Relaxed structures: In2Ga2P3As

One point defect at a time was put into In2Ga2P3As: P vacancy (site 3 of 6); Ga-on-In antisite (site 2 of 4); H interstitial. The perfect cell has 48 atoms. Its lattice was held, and the atoms relaxed.

In2Ga2P3As (R3m), relaxed in r2SCAN:
{"group": "R3m", "cell": {"a": 4.046, "c": 79.891}, "sites": [["As", "3a", 0, 0, 0.5972], ["As", "3a", 0, 0, 0.8411], ["Ga", "3a", 0, 0, 0.0043], ["Ga", "3a", 0, 0, 0.1203], ["Ga", "3a", 0, 0, 0.3763], ["Ga", "3a", 0, 0, 0.7483], ["In", "3a", 0, 0, 0.2507], ["In", "3a", 0, 0, 0.4946], ["In", "3a", 0, 0, 0.6299], ["In", "3a", 0, 0, 0.8739], ["P", "3a", 0, 0, 0.0907], ["P", "3a", 0, 0, 0.2189], ["P", "3a", 0, 0, 0.3467], ["P", "3a", 0, 0, 0.4627], ["P", "3a", 0, 0, 0.7187], ["P", "3a", 0, 0, 0.9749]]}

In2Ga2P3As (R3m), relaxed in PBEsol:
{"group": "R3m", "cell": {"a": 4.032, "c": 79.603}, "sites": [["As", "3a", 0, 0, 0.5972], ["As", "3a", 0, 0, 0.8411], ["Ga", "3a", 0, 0, 0.0044], ["Ga", "3a", 0, 0, 0.1203], ["Ga", "3a", 0, 0, 0.3764], ["Ga", "3a", 0, 0, 0.7483], ["In", "3a", 0, 0, 0.2506], ["In", "3a", 0, 0, 0.4945], ["In", "3a", 0, 0, 0.6299], ["In", "3a", 0, 0, 0.8739], ["P", "3a", 0, 0, 0.0907], ["P", "3a", 0, 0, 0.2189], ["P", "3a", 0, 0, 0.3467], ["P", "3a", 0, 0, 0.4626], ["P", "3a", 0, 0, 0.7187], ["P", "3a", 0, 0, 0.9749]]}

A neutral P vacancy (site 3 of 6) in In2Ga2P3As (R3m), 48-atom cell, relaxed in r2SCAN:
47
Lattice="0 -7.008 0 -6.0691 3.504 0 2.023 -1.168 -26.6304" pbc="T T T"
P 0.003 -4.679 -24.635
P -2.015 -1.167 -24.635
P -4.034 2.329 -24.633
In -4.04 -2.339 -23.684
In 0.006 -2.339 -23.684
In -2.018 1.165 -23.657
As -4.074 -2.324 -21.044
As -0.024 -2.318 -21.044
As -2.056 1.187 -21.008
In -2.048 -3.469 -19.946
In -4.089 0.004 -19.946
In -0.025 0.014 -19.947
P -2.066 -3.427 -17.388
P -4.134 -0.001 -17.388
P -0.033 0.019 -17.387
In -4.055 2.341 -16.464
In -0.106 -4.667 -16.39
In -2.08 -1.079 -16.39
As -3.944 2.277 -13.819
As -0.377 -4.743 -13.735
As -2.15 -0.806 -13.735
In -4.179 -2.275 -13.048
In -0.119 -2.251 -13.048
In -2.302 1.329 -11.857
P 0.029 -2.364 -10.476
P -4.007 -2.347 -10.476
Ga -1.976 -3.545 -9.887
Ga -3.987 -0.021 -9.887
Ga 0.475 -0.274 -9.565
P -1.971 -3.572 -7.461
P -3.961 -0.011 -7.461
P 0.044 -0.025 -7.312
Ga 0.069 -4.66 -6.671
Ga -1.999 -1.233 -6.671
Ga -3.951 2.281 -6.621
P 0.046 -4.687 -4.278
P -1.987 -1.2 -4.278
P -4.002 2.311 -4.248
Ga -4.008 -2.352 -3.512
Ga 0.033 -2.361 -3.512
Ga -1.978 1.142 -3.52
P 0.023 -2.35 -1.128
P -4.022 -2.349 -1.128
P -1.993 1.151 -1.132
Ga -2.003 -3.519 -0.379
Ga -4.023 -0.01 -0.379
Ga 0.025 -0.015 -0.376

A neutral P vacancy (site 3 of 6) in In2Ga2P3As (R3m), 48-atom cell, relaxed in PBEsol:
47
Lattice="0 -6.9832 0 -6.0476 3.4916 0 2.0159 -1.1639 -26.5342" pbc="T T T"
P -0.005 -4.658 -24.557
P -2.016 -1.158 -24.557
P -4.027 2.325 -24.556
In -4.032 -2.328 -23.616
In 0 -2.328 -23.616
In -2.016 1.164 -23.587
As -4.031 -2.328 -20.974
As 0.001 -2.328 -20.974
As -2.016 1.164 -20.935
In -2.015 -3.476 -19.845
In -4.045 -0.008 -19.845
In 0.014 -0.008 -19.846
P -2.015 -3.457 -17.308
P -4.061 -0.018 -17.308
P 0.032 -0.019 -17.308
In -0.041 -4.68 -16.321
In -2.015 -1.116 -16.321
In -3.989 2.303 -16.321
As -0.381 -4.876 -13.685
As -2.016 -0.724 -13.685
As -3.65 2.107 -13.685
In -4.031 -2.328 -13.035
In 0 -2.328 -13.035
In -2.017 1.164 -11.286
P -4.032 -2.328 -10.471
P 0 -2.327 -10.471
Ga -2.016 -3.413 -9.798
Ga -4.1 -0.039 -9.798
Ga 0.068 -0.039 -9.797
P -2.017 -3.512 -7.414
P -4.015 0.011 -7.414
P -0.018 0.011 -7.413
Ga 0.003 -4.653 -6.665
Ga -2.017 -1.167 -6.665
Ga -4.036 2.33 -6.665
P 0.003 -4.653 -4.274
P -2.017 -1.168 -4.274
P -4.036 2.33 -4.272
Ga -4.032 -2.327 -3.529
Ga -0.001 -2.328 -3.529
Ga -2.016 1.164 -3.536
P -4.032 -2.326 -1.141
P -0.002 -2.328 -1.141
P -2.015 1.163 -1.144
Ga -2.018 -3.493 -0.402
Ga -4.032 0.003 -0.402
Ga 0.002 -0.001 -0.402

A neutral Ga-on-In antisite (site 2 of 4) in In2Ga2P3As (R3m), 48-atom cell, relaxed in r2SCAN:
48
Lattice="0 -7.008 0 -6.0691 3.504 0 2.023 -1.168 -26.6304" pbc="T T T"
P -4.046 -4.659 -24.58
P -0.011 -4.678 -24.58
P -2.012 -1.174 -24.58
In -4.046 -2.319 -23.643
In 0.015 -2.345 -23.643
In -2.038 1.159 -23.643
As 0.098 -2.392 -21.009
As -4.046 -2.223 -21.009
As -2.121 1.112 -21.009
Ga -4.046 0 -20.068
In -2.023 -3.504 -20.032
In 0 0 -20.032
P -4.046 0 -17.676
P -2.023 -3.504 -17.499
P 0 0 -17.499
In 0.03 -4.655 -16.619
In -2.053 -1.151 -16.619
In -4.046 2.301 -16.619
As 0.009 -4.667 -13.989
As -2.032 -1.163 -13.989
As -4.046 2.326 -13.989
In -2.019 -5.838 -12.926
In -4.046 -2.341 -12.926
In -0.004 -2.334 -12.926
P -2.02 -5.839 -10.364
P -4.046 -2.339 -10.364
P -0.002 -2.335 -10.364
Ga -2.023 -3.504 -9.629
Ga -4.046 0 -9.635
Ga 0 0 -9.629
P -2.023 -3.504 -7.255
P -4.046 0 -7.259
P 0 0 -7.255
Ga 0 -4.671 -6.524
Ga -2.023 -1.168 -6.524
Ga -4.047 2.335 -6.524
P 0 -4.671 -4.151
P -2.023 -1.168 -4.151
P -4.047 2.335 -4.151
Ga -4.046 -2.336 -3.42
Ga 0 -2.336 -3.414
Ga -2.023 1.168 -3.42
P -4.046 -2.336 -1.048
P 0 -2.336 -1.038
P -2.023 1.168 -1.048
Ga 0 -7.003 -0.313
Ga -2.027 -3.506 -0.313
Ga -4.042 -0.002 -0.313

A neutral Ga-on-In antisite (site 2 of 4) in In2Ga2P3As (R3m), 48-atom cell, relaxed in PBEsol:
48
Lattice="0 -6.9832 0 -6.0476 3.4916 0 2.0159 -1.1639 -26.5342" pbc="T T T"
P -0.011 -4.662 -24.492
P -4.032 -4.643 -24.492
P -2.005 -1.17 -24.492
In -4.032 -2.311 -23.559
In 0.015 -2.336 -23.559
In -2.031 1.155 -23.559
As 0.096 -2.383 -20.935
As -4.032 -2.216 -20.935
As -2.113 1.108 -20.935
In -2.016 -3.492 -19.958
Ga -4.032 0 -19.99
In 0 0 -19.958
P -4.032 0 -17.608
P -2.016 -3.492 -17.435
P 0 0 -17.435
In 0.03 -4.638 -16.558
In -2.046 -1.147 -16.558
In -4.032 2.293 -16.558
As 0.009 -4.65 -13.938
As -2.024 -1.159 -13.938
As -4.032 2.318 -13.938
In -2.011 -5.817 -12.874
In -4.032 -2.333 -12.874
In -0.004 -2.325 -12.873
P -2.013 -5.818 -10.325
P -4.032 -2.331 -10.325
P -0.002 -2.326 -10.324
Ga -2.016 -3.492 -9.597
Ga -4.032 0 -9.603
Ga 0 0 -9.597
P -2.016 -3.492 -7.228
P -4.031 0 -7.232
P 0 0 -7.228
Ga 0 -4.654 -6.504
Ga -2.016 -1.164 -6.504
Ga -4.032 2.327 -6.504
P 0 -4.654 -4.135
P -2.015 -1.164 -4.135
P -4.032 2.327 -4.135
Ga -4.032 -2.328 -3.411
Ga 0 -2.328 -3.404
Ga -2.016 1.164 -3.411
P -4.032 -2.328 -1.044
P 0 -2.328 -1.033
P -2.016 1.164 -1.044
Ga 0 -6.979 -0.316
Ga -2.02 -3.494 -0.316
Ga -4.028 -0.002 -0.316

A neutral H interstitial in In2Ga2P3As (R3m), 48-atom cell, spin-polarized, relaxed in r2SCAN:
49
Lattice="0 -7.008 0 -6.0691 3.504 0 2.023 -1.168 -26.6304" pbc="T T T"
P -4.046 -4.627 -24.619
P 0 -4.632 -24.623
P -2.023 -1.125 -24.62
In -2.024 -5.798 -23.702
In -4.046 -2.293 -23.7
In 0 -2.298 -23.706
As -2.021 -5.826 -21.083
As -4.048 -2.322 -21.081
As 0 -2.338 -21.088
In 0 -0.004 -20.052
In -2.029 -3.492 -20.035
In -4.04 0.013 -20.034
P -2.032 -3.51 -17.492
P -4.037 -0.006 -17.492
P 0 -0.037 -17.513
In 0 -4.704 -16.631
In -2.023 -1.179 -16.552
In -4.047 2.325 -16.552
As 0 -4.754 -14.019
As -2.025 -1.193 -13.92
As -4.044 2.312 -13.92
In 0 -2.436 -12.975
In -4.059 -2.351 -12.882
In -2.01 1.153 -12.882
P 0 -2.781 -10.447
P -2.075 -5.769 -10.329
P -3.993 -2.266 -10.329
H 0.002 -1.31 -10.074
Ga -2.094 -3.527 -9.554
Ga -3.974 -0.024 -9.554
Ga 0.001 -6.548 -9.49
P 0 -6.907 -7.18
P -2.02 -3.429 -7.205
P -4.05 0.075 -7.206
Ga -4.038 -4.59 -6.494
Ga 0 -4.581 -6.463
Ga -2.032 -1.086 -6.494
P -4.049 -4.603 -4.134
P 0 -4.595 -4.111
P -2.02 -1.099 -4.135
Ga -2.025 -5.772 -3.42
Ga -4.044 -2.268 -3.419
Ga 0 -2.262 -3.411
P -2.025 -5.784 -1.057
P -4.045 -2.279 -1.057
P 0 -2.276 -1.051
Ga 0 -6.951 -0.346
Ga -2.023 -3.45 -0.349
Ga -4.046 0.055 -0.347

A neutral H interstitial in In2Ga2P3As (R3m), 48-atom cell, spin-polarized, relaxed in PBEsol:
49
Lattice="0 -6.9832 0 -6.0476 3.4916 0 2.0159 -1.1639 -26.5342" pbc="T T T"
P -4.032 -4.614 -24.533
P 0 -4.619 -24.537
P -2.016 -1.125 -24.533
In -2.017 -5.781 -23.621
In -4.032 -2.288 -23.618
In 0 -2.293 -23.626
As -2.012 -5.804 -21.011
As -4.035 -2.312 -21.009
As 0 -2.332 -21.016
In -2.023 -3.478 -19.961
In -4.024 0.014 -19.96
In 0 -0.006 -19.98
P 0 -0.036 -17.452
P -2.026 -3.494 -17.43
P -4.021 -0.002 -17.43
In 0 -4.683 -16.579
In -2.015 -1.172 -16.493
In -4.032 2.32 -16.492
As 0 -4.732 -13.975
As -2.018 -1.186 -13.871
As -4.03 2.306 -13.87
In 0 -2.424 -12.921
In -4.048 -2.339 -12.835
In -2 1.153 -12.836
P 0 -2.76 -10.401
P -2.067 -5.747 -10.295
P -3.98 -2.255 -10.294
H 0 -1.296 -10.026
Ga -2.089 -3.51 -9.516
Ga -3.958 -0.018 -9.516
Ga 0 -6.473 -9.434
P -2.012 -3.423 -7.174
P -4.035 0.069 -7.173
P 0 -6.894 -7.142
Ga -4.02 -4.582 -6.469
Ga -2.027 -1.091 -6.469
Ga 0 -4.57 -6.442
P -4.035 -4.592 -4.116
P 0 -4.585 -4.093
P -2.013 -1.101 -4.116
Ga -2.018 -5.757 -3.412
Ga -4.03 -2.265 -3.411
Ga 0 -2.26 -3.403
P -2.017 -5.769 -1.053
P -4.031 -2.276 -1.053
P 0 -2.273 -1.047
Ga 0 -6.931 -0.351
Ga -2.016 -3.443 -0.355
Ga -4.032 0.05 -0.352
